Crystal record: ZrCr4N5 (I4/mmm)

ZrCr4N5 was built from ZrTi4N5 (I4/mmm; itself made from TiN by substitution) by replacing Ti by Cr.

Method
Structure relaxed by LDA in the program VASP. Also run on that structure: r2SCAN (VASP). Relaxed separately: the machine-learned potential PET-OMat-S.

Computing times, on virtual CPUs of a shared server
Method | k-points | One run
LDA (VASP) | 9×9×9 | 3 min on 8 CPUs
r2SCAN (VASP) | 9×9×9 | 11 min on 12 CPUs
PET-OMat-S | n/a | under 1 s on 1 CPU
One run is the wall time to compute the 10-atom cell from scratch, at fixed geometry with those k-points, plus any analysis of its bands, orbitals and charges, which differs between methods.

The density of states is a broadened average over interpolated bands, and can be 20% or more from the value at the Fermi level itself. The spins were started parallel, and another order may lie lower.

Structure
The crystal is tetragonal (I4/mmm). Its primitive cell in POSCAR format:
ZrCr4N5
1.0
0 -2.9654 0
-2.9654 0 0
1.4827 -1.4827 -10.2171
N Cr Zr
5 4 1
Direct
0.8927 0.1073 0.2146
0.2981 0.7019 0.4038
0.7019 0.2981 0.5962
0.1073 0.8927 0.7854
0.5 0.5 0
0.3908 0.6092 0.2185
0.7973 0.2027 0.4054
0.2027 0.7973 0.5946
0.6092 0.3908 0.7815
0 0 0

Properties
Property | LDA | PET-OMat-S | r2SCAN
Formation energy (eV/atom) | −0.868 | −0.664 | n/a
Spin moment per atom (μB) | 0.69 | n/a | 1.13
Volume per atom (Å³) | 8.98 | 9.78 | n/a
Bulk modulus (GPa) | n/a | 183 | n/a
Density of states at E_F (states/eV per atom) | 0.84 | n/a | 0.22

It has no band gap in LDA, and the states at the Fermi level are mainly Cr d.

Stability
At 0 K, PET-OMat-S finds it unstable, with imaginary vibration at the zone centre (down to 139i cm⁻¹).